Crystal record: Li6F3ICl2 (P31m)

Li6F3ICl2 was built from Li2FCl (P3m1; itself made from LiF by substitution) by replacing 33.3% of the Cl by I in an ordered pattern.

Structure relaxed by PBE in our DFT code. Also run on that structure: the hybrid PBE0@PBE (GPAW). Relaxed separately: the machine-learned potential SevenNet-l3i5 and r2SCAN (our DFT code).

Computing times, on virtual CPUs of a shared Intel Xeon (Granite Rapids) server
Method | k-points | One run
PBE (our DFT code) | 4×5×5 | 41 s on 1 CPU
r2SCAN (our DFT code) | 4×5×5 | 1.8 min on 1 CPU
PBE0@PBE (GPAW) | 3×3×3 | not given
SevenNet-l3i5 | n/a | under 1 s on 1 CPU
One run is the wall time to compute the 12-atom cell from scratch, at fixed geometry with those k-points, plus any analysis of its bands, orbitals and charges, which differs between methods.

A machine-learned potential finds that this structure, once disturbed, distorts and gains at least 67 meV per atom. Spin-orbit coupling is left out of the properties listed below, though the crystal holds I. The formation energy's elemental references include the I2 molecule.

Property | PBE | PBE0@PBE | SevenNet-l3i5 | r2SCAN
Band gap (eV) | 4.33 | 6.15 | n/a | 4.96
Formation energy (eV/atom) | −2.188 | n/a | −2.185 | −2.360
Volume per atom (Å³) | 17.52 | n/a | 17.94 | 17.03
Harmonic-mean electron mass (m_e) | 0.622 | n/a | n/a | 0.622
Mean electronic permittivity | 2.46 | n/a | n/a | n/a

In PBE the gap is direct in this ordered cell; the valence edge is mainly I p and Cl p; the conduction edge is mainly Li s.

At 0 K, PBE finds it unstable, with imaginary vibration at the zone centre (down to 193i cm⁻¹).

The crystal is trigonal, P31m (No. 157), with a = 6.461 Å, c = 5.815 Å. Its sites are Li 3c (0, 0.6132, 0.316), 1a (0, 0, 0.969), 2b (1/3, 2/3, 0.917); F 3c (0, 0.6234, 0.005); I 1a (0, 0, 0.481); Cl 2b (1/3, 2/3, 0.502).